Relaxed structures: Sb2Se2Te

A second layer was laid on a sheet of Sb2Se2Te, in different stackings. The atoms and the in-plane lattice relaxed, and the threefold axis kept the layers from sliding.

A sheet of Sb2Se2Te, relaxed in PBE+D3(BJ) (VASP):
5
Lattice="4.0838 0 0 -2.0419 3.5367 0 0 0 19.9454" pbc="T T F"
Se 0 2.358 6.483
Sb 2.042 1.179 8.001
Se 0 0 9.843
Sb 0 2.358 11.666
Te 2.042 1.179 13.466

A sheet of Sb2Se2Te, two layers, parallel, Se over Se, relaxed in PBE+D3(BJ) (VASP):
10
Lattice="4.0938 0 0 -2.0469 3.5453 0 0 0 29.9709" pbc="T T F"
Se 0 2.364 6.701
Sb 2.047 1.182 8.211
Se 0 0 10.048
Sb 0 2.364 11.866
Te 2.047 1.182 13.665
Se 0 0 16.302
Sb 0 2.364 17.833
Se 2.047 1.182 19.66
Sb 0 0 21.478
Te 0 2.364 23.272

A sheet of Sb2Se2Te, two layers, parallel, Se over Te, relaxed in PBE+D3(BJ) (VASP):
10
Lattice="4.0793 0 0 -2.0397 3.5328 0 0 0 30.6709" pbc="T T F"
Se 0 2.355 6.547
Sb 2.04 1.178 8.067
Se 0 0 9.909
Sb 0 2.355 11.732
Te 2.04 1.178 13.539
Se 2.04 1.178 17.132
Sb 0 0 18.66
Se 0 2.355 20.5
Sb 2.04 1.178 22.325
Te 0 0 24.126

A sheet of Sb2Se2Te, two layers, turned 180°, Se over Sb, relaxed in PBE+D3(BJ) (VASP):
10
Lattice="4.0868 0 0 -2.0434 3.5392 0 0 0 29.9709" pbc="T T F"
Se 0 2.36 6.632
Sb 2.043 1.18 8.148
Se 0 0 9.986
Sb 0 2.36 11.808
Te 2.043 1.18 13.61
Se 0 2.36 16.357
Sb 0 0 17.888
Se 2.043 1.18 19.722
Sb 0 2.36 21.544
Te 0 0 23.342

A sheet of Sb2Se2Te, two layers, turned 180°, Se over Te, relaxed in PBE+D3(BJ) (VASP):
10
Lattice="4.081 0 0 -2.0405 3.5343 0 0 0 30.6709" pbc="T T F"
Se 0 2.356 6.54
Sb 2.041 1.178 8.059
Se 0 0 9.9
Sb 0 2.356 11.72
Te 2.041 1.178 13.525
Se 2.041 1.178 17.146
Sb 0 2.356 18.673
Se 0 0 20.509
Sb 2.041 1.178 22.333
Te 0 2.356 24.133
